Relaxed structures: Ti2Pt2Ni2InAl

A uniaxial stress strained Ti2Pt2Ni2InAl along [001]. Positive strain is tensile. The atoms and the rest of the lattice relaxed, so that the only stress is the imposed one.

Ti2Pt2Ni2InAl (P-4m2), relaxed in r2SCAN+rVV10 (our DFT code):
{"group": "P-4m2", "cell": {"a": 4.229, "c": 6.495}, "sites": [["Al", "1d", 0, 0, 0.5], ["In", "1b", 0.5, 0.5, 0], ["Ni", "2g", 0, 0.5, 0.7233], ["Pt", "2g", 0, 0.5, 0.2707], ["Ti", "1a", 0, 0, 0], ["Ti", "1c", 0.5, 0.5, 0.5]]}

Ti2Pt2Ni2InAl (P-4m2), relaxed in OFR2 (VASP):
{"group": "P-4m2", "cell": {"a": 4.223, "c": 6.501}, "sites": [["Al", "1d", 0, 0, 0.5], ["In", "1b", 0.5, 0.5, 0], ["Ni", "2g", 0, 0.5, 0.7244], ["Pt", "2g", 0, 0.5, 0.2709], ["Ti", "1a", 0, 0, 0], ["Ti", "1c", 0.5, 0.5, 0.5]]}

Ti2Pt2Ni2InAl (P-4m2), -1% uniaxial strain along [001], relaxed in r2SCAN (our DFT code):
{"group": "P-4m2", "cell": {"a": 4.263, "c": 6.448}, "sites": [["Al", "1d", 0, 0, 0.5], ["In", "1b", 0.5, 0.5, 0], ["Ni", "2g", 0, 0.5, 0.7232], ["Pt", "2g", 0, 0.5, 0.2706], ["Ti", "1a", 0, 0, 0], ["Ti", "1c", 0.5, 0.5, 0.5]]}

Ti2Pt2Ni2InAl (P-4m2), -1% uniaxial strain along [001], relaxed in PBEsol (our DFT code):
{"group": "P-4m2", "cell": {"a": 4.233, "c": 6.45}, "sites": [["Al", "1d", 0, 0, 0.5], ["In", "1b", 0.5, 0.5, 0], ["Ni", "2g", 0, 0.5, 0.7234], ["Pt", "2g", 0, 0.5, 0.2706], ["Ti", "1a", 0, 0, 0], ["Ti", "1c", 0.5, 0.5, 0.5]]}

Ti2Pt2Ni2InAl (P-4m2), -1% uniaxial strain along [001], relaxed in r2SCAN+rVV10 (our DFT code):
{"group": "P-4m2", "cell": {"a": 4.249, "c": 6.429}, "sites": [["Al", "1d", 0, 0, 0.5], ["In", "1b", 0.5, 0.5, 0], ["Ni", "2g", 0, 0.5, 0.7238], ["Pt", "2g", 0, 0.5, 0.2704], ["Ti", "1a", 0, 0, 0], ["Ti", "1c", 0.5, 0.5, 0.5]]}

Ti2Pt2Ni2InAl (P-4m2), -1% uniaxial strain along [001], relaxed in OFR2 (VASP):
{"group": "P-4m2", "cell": {"a": 4.243, "c": 6.434}, "sites": [["Al", "1d", 0, 0, 0.5], ["In", "1b", 0.5, 0.5, 0], ["Ni", "2g", 0, 0.5, 0.7246], ["Pt", "2g", 0, 0.5, 0.2706], ["Ti", "1a", 0, 0, 0], ["Ti", "1c", 0.5, 0.5, 0.5]]}

Ti2Pt2Ni2InAl (P-4m2), -0.5% uniaxial strain along [001], relaxed in r2SCAN (our DFT code):
{"group": "P-4m2", "cell": {"a": 4.253, "c": 6.481}, "sites": [["Al", "1d", 0, 0, 0.5], ["In", "1b", 0.5, 0.5, 0], ["Ni", "2g", 0, 0.5, 0.7228], ["Pt", "2g", 0, 0.5, 0.2707], ["Ti", "1a", 0, 0, 0], ["Ti", "1c", 0.5, 0.5, 0.5]]}

Ti2Pt2Ni2InAl (P-4m2), -0.5% uniaxial strain along [001], relaxed in PBEsol (our DFT code):
{"group": "P-4m2", "cell": {"a": 4.223, "c": 6.483}, "sites": [["Al", "1d", 0, 0, 0.5], ["In", "1b", 0.5, 0.5, 0], ["Ni", "2g", 0, 0.5, 0.7232], ["Pt", "2g", 0, 0.5, 0.2707], ["Ti", "1a", 0, 0, 0], ["Ti", "1c", 0.5, 0.5, 0.5]]}

Ti2Pt2Ni2InAl (P-4m2), -0.5% uniaxial strain along [001], relaxed in r2SCAN+rVV10 (our DFT code):
{"group": "P-4m2", "cell": {"a": 4.239, "c": 6.461}, "sites": [["Al", "1d", 0, 0, 0.5], ["In", "1b", 0.5, 0.5, 0], ["Ni", "2g", 0, 0.5, 0.7235], ["Pt", "2g", 0, 0.5, 0.2705], ["Ti", "1a", 0, 0, 0], ["Ti", "1c", 0.5, 0.5, 0.5]]}

Ti2Pt2Ni2InAl (P-4m2), -0.5% uniaxial strain along [001], relaxed in OFR2 (VASP):
{"group": "P-4m2", "cell": {"a": 4.233, "c": 6.467}, "sites": [["Al", "1d", 0, 0, 0.5], ["In", "1b", 0.5, 0.5, 0], ["Ni", "2g", 0, 0.5, 0.7244], ["Pt", "2g", 0, 0.5, 0.2707], ["Ti", "1a", 0, 0, 0], ["Ti", "1c", 0.5, 0.5, 0.5]]}

Ti2Pt2Ni2InAl (P-4m2), +0.5% uniaxial strain along [001], relaxed in r2SCAN (our DFT code):
{"group": "P-4m2", "cell": {"a": 4.234, "c": 6.546}, "sites": [["Al", "1d", 0, 0, 0.5], ["In", "1b", 0.5, 0.5, 0], ["Ni", "2g", 0, 0.5, 0.7223], ["Pt", "2g", 0, 0.5, 0.271], ["Ti", "1a", 0, 0, 0], ["Ti", "1c", 0.5, 0.5, 0.5]]}

Ti2Pt2Ni2InAl (P-4m2), +0.5% uniaxial strain along [001], relaxed in PBEsol (our DFT code):
{"group": "P-4m2", "cell": {"a": 4.203, "c": 6.548}, "sites": [["Al", "1d", 0, 0, 0.5], ["In", "1b", 0.5, 0.5, 0], ["Ni", "2g", 0, 0.5, 0.7234], ["Pt", "2g", 0, 0.5, 0.2709], ["Ti", "1a", 0, 0, 0], ["Ti", "1c", 0.5, 0.5, 0.5]]}

Ti2Pt2Ni2InAl (P-4m2), +0.5% uniaxial strain along [001], relaxed in r2SCAN+rVV10 (our DFT code):
{"group": "P-4m2", "cell": {"a": 4.22, "c": 6.526}, "sites": [["Al", "1d", 0, 0, 0.5], ["In", "1b", 0.5, 0.5, 0], ["Ni", "2g", 0, 0.5, 0.7232], ["Pt", "2g", 0, 0.5, 0.2708], ["Ti", "1a", 0, 0, 0], ["Ti", "1c", 0.5, 0.5, 0.5]]}

Ti2Pt2Ni2InAl (P-4m2), +0.5% uniaxial strain along [001], relaxed in OFR2 (VASP):
{"group": "P-4m2", "cell": {"a": 4.213, "c": 6.532}, "sites": [["Al", "1d", 0, 0, 0.5], ["In", "1b", 0.5, 0.5, 0], ["Ni", "2g", 0, 0.5, 0.7244], ["Pt", "2g", 0, 0.5, 0.271], ["Ti", "1a", 0, 0, 0], ["Ti", "1c", 0.5, 0.5, 0.5]]}

Ti2Pt2Ni2InAl (P-4m2), +1% uniaxial strain along [001], relaxed in r2SCAN (our DFT code):
{"group": "P-4m2", "cell": {"a": 4.224, "c": 6.579}, "sites": [["Al", "1d", 0, 0, 0.5], ["In", "1b", 0.5, 0.5, 0], ["Ni", "2g", 0, 0.5, 0.7223], ["Pt", "2g", 0, 0.5, 0.2711], ["Ti", "1a", 0, 0, 0], ["Ti", "1c", 0.5, 0.5, 0.5]]}

Ti2Pt2Ni2InAl (P-4m2), +1% uniaxial strain along [001], relaxed in PBEsol (our DFT code):
{"group": "P-4m2", "cell": {"a": 4.193, "c": 6.58}, "sites": [["Al", "1d", 0, 0, 0.5], ["In", "1b", 0.5, 0.5, 0], ["Ni", "2g", 0, 0.5, 0.7236], ["Pt", "2g", 0, 0.5, 0.271], ["Ti", "1a", 0, 0, 0], ["Ti", "1c", 0.5, 0.5, 0.5]]}

Ti2Pt2Ni2InAl (P-4m2), +1% uniaxial strain along [001], relaxed in r2SCAN+rVV10 (our DFT code):
{"group": "P-4m2", "cell": {"a": 4.21, "c": 6.559}, "sites": [["Al", "1d", 0, 0, 0.5], ["In", "1b", 0.5, 0.5, 0], ["Ni", "2g", 0, 0.5, 0.7233], ["Pt", "2g", 0, 0.5, 0.2709], ["Ti", "1a", 0, 0, 0], ["Ti", "1c", 0.5, 0.5, 0.5]]}

Ti2Pt2Ni2InAl (P-4m2), +1% uniaxial strain along [001], relaxed in OFR2 (VASP):
{"group": "P-4m2", "cell": {"a": 4.204, "c": 6.564}, "sites": [["Al", "1d", 0, 0, 0.5], ["In", "1b", 0.5, 0.5, 0], ["Ni", "2g", 0, 0.5, 0.7246], ["Pt", "2g", 0, 0.5, 0.2711], ["Ti", "1a", 0, 0, 0], ["Ti", "1c", 0.5, 0.5, 0.5]]}

Ti2Pt2Ni2InAl (P-4m2), +1% uniaxial strain along [001], relaxed in HSE06 (our DFT code):
{"group": "P-4m2", "cell": {"a": 4.241, "c": 6.503}, "sites": [["Al", "1d", 0, 0, 0.5], ["In", "1b", 0.5, 0.5, 0], ["Ni", "2g", 0, 0.5, 0.718], ["Pt", "2g", 0, 0.5, 0.268], ["Ti", "1a", 0, 0, 0], ["Ti", "1c", 0.5, 0.5, 0.5]]}

Ti2Pt2Ni2InAl (P-4m2), +1% uniaxial strain along [001], other dimensions held, relaxed in r2SCAN (our DFT code):
{"group": "P-4m2", "cell": {"a": 4.243, "c": 6.579}, "sites": [["Al", "1d", 0, 0, 0.5], ["In", "1b", 0.5, 0.5, 0], ["Ni", "2g", 0, 0.5, 0.7216], ["Pt", "2g", 0, 0.5, 0.2712], ["Ti", "1a", 0, 0, 0], ["Ti", "1c", 0.5, 0.5, 0.5]]}

Ti2Pt2Ni2InAl (P-4m2), +1% uniaxial strain along [001], other dimensions held, relaxed in PBEsol (our DFT code):
{"group": "P-4m2", "cell": {"a": 4.213, "c": 6.58}, "sites": [["Al", "1d", 0, 0, 0.5], ["In", "1b", 0.5, 0.5, 0], ["Ni", "2g", 0, 0.5, 0.7227], ["Pt", "2g", 0, 0.5, 0.2711], ["Ti", "1a", 0, 0, 0], ["Ti", "1c", 0.5, 0.5, 0.5]]}

Ti2Pt2Ni2InAl (P-4m2), +1% uniaxial strain along [001], other dimensions held, relaxed in r2SCAN+rVV10 (our DFT code):
{"group": "P-4m2", "cell": {"a": 4.229, "c": 6.559}, "sites": [["Al", "1d", 0, 0, 0.5], ["In", "1b", 0.5, 0.5, 0], ["Ni", "2g", 0, 0.5, 0.7225], ["Pt", "2g", 0, 0.5, 0.2709], ["Ti", "1a", 0, 0, 0], ["Ti", "1c", 0.5, 0.5, 0.5]]}

Ti2Pt2Ni2InAl (P-4m2), +1% uniaxial strain along [001], other dimensions held, relaxed in OFR2 (VASP):
{"group": "P-4m2", "cell": {"a": 4.223, "c": 6.564}, "sites": [["Al", "1d", 0, 0, 0.5], ["In", "1b", 0.5, 0.5, 0], ["Ni", "2g", 0, 0.5, 0.7235], ["Pt", "2g", 0, 0.5, 0.2711], ["Ti", "1a", 0, 0, 0], ["Ti", "1c", 0.5, 0.5, 0.5]]}
